NbV3O8 (C2/m)

The starting structure is that of VO2 (P4_2/mnm), with 1/4 of the V replaced by Nb in one ordered arrangement.

How was it computed?
Structure relaxed by PBEsol in the program VASP. Relaxed separately: the machine-learned potential CHGNet 0.3.0.

Computing times, on virtual CPUs of a shared server
Method | k-points | One run
PBEsol (VASP) | 7×7×7 | 2.7 min on 8 CPUs
CHGNet 0.3.0 | n/a | under 1 s on 1 CPU
One run is the wall time to compute the 12-atom cell from scratch, at fixed geometry with those k-points, plus any analysis of its bands, orbitals and charges, which differs between methods.

PBEsol often misses the gap of magnetic compounds like this one. The density of states is a broadened average over interpolated bands, and can be 20% or more from the value at the Fermi level itself. The spins were started parallel, and another order may lie lower.

Where are the atoms?
The crystal is monoclinic, C2/m (No. 12), with a = 9.210 Å, b = 5.763 Å, c = 4.616 Å, β = 90.2°. Its sites are O 4i (0.150, 0, 0.298), 4i (0.651, 0, 0.308), 8j (0.398, 0.254, 0.203); V 2a (0, 0, 0), 4f (1/4, 1/4, 1/2); Nb 2b (0, 1/2, 0).

What is known of its stability?
At 0 K, CHGNet 0.3.0 finds no imaginary vibration in a supercell of 24 atoms.

What does the calculation predict?
Property | PBEsol | CHGNet 0.3.0
Formation energy (eV/atom) | −2.538 | n/a
Spin moment per atom (μB) | 0.33 | n/a
Volume per atom (Å³) | 10.21 | 10.90
Bulk modulus (GPa) | n/a | 198
Density of states within 0.4 eV of E_F (states/eV per atom) | 0.52 | n/a

It has no band gap in PBEsol, and the states at the Fermi level are mainly V d.